Relaxed structures: Sn4SiGe3

In Sn4SiGe3, every Sn atom was replaced by Ti, Ta or Pt. Each began in the structure of Sn4SiGe3, and the atoms and the lattice relaxed within its symmetry.

Pt4SiGe3 (Cm), relaxed in PBEsol:
{"group": "Cm", "cell": {"a": 13.147, "b": 3.863, "c": 5.408, "beta": 101.65}, "sites": [["Ge", "2a", 0.1017, 0, 0.6209], ["Ge", "2a", 0.2272, 0.5, 0.0722], ["Ge", "2a", 0.2771, 0, 0.5124], ["Pt", "2a", 0.025, 0.5, 0.3613], ["Pt", "2a", 0.1118, 0, 0.0814], ["Pt", "2a", 0.3848, 0.5, 0.4691], ["Pt", "2a", 0.4616, 0, 0.8415], ["Si", "2a", 0.4108, 0.5, 0.0412]]}

Ti4SiGe3 (Cm), held on the lattice of Sn4SiGe3, spin-polarized, relaxed in r2SCAN:
{"group": "Cm", "cell": {"a": 16.024, "b": 4.3, "c": 7.432, "beta": 117.62}, "sites": [["Ge", "2a", 0.0307, 0.5, 0.6847], ["Ge", "2a", 0.2664, 0.5, 0.1323], ["Ge", "2a", 0.3671, 0, 0.6843], ["Si", "2a", 0.1982, 0, 0.6118], ["Ti", "2a", 0.145, 0, 0.8811], ["Ti", "2a", 0.2509, 0.5, 0.4842], ["Ti", "2a", 0.323, 0, 0.0043], ["Ti", "2a", 0.4187, 0.5, 0.5173]]}

Ti4SiGe3 (Cm), held on the lattice of Sn4SiGe3, spin-polarized, relaxed in PBEsol:
{"group": "Cm", "cell": {"a": 15.954, "b": 4.296, "c": 7.419, "beta": 117.7}, "sites": [["Ge", "2a", 0.0352, 0.5, 0.7053], ["Ge", "2a", 0.2694, 0.5, 0.1344], ["Ge", "2a", 0.3624, 0, 0.6595], ["Si", "2a", 0.1917, 0, 0.6063], ["Ti", "2a", 0.1455, 0, 0.8883], ["Ti", "2a", 0.2505, 0.5, 0.4866], ["Ti", "2a", 0.3203, 0, 0.9889], ["Ti", "2a", 0.4252, 0.5, 0.5307]]}
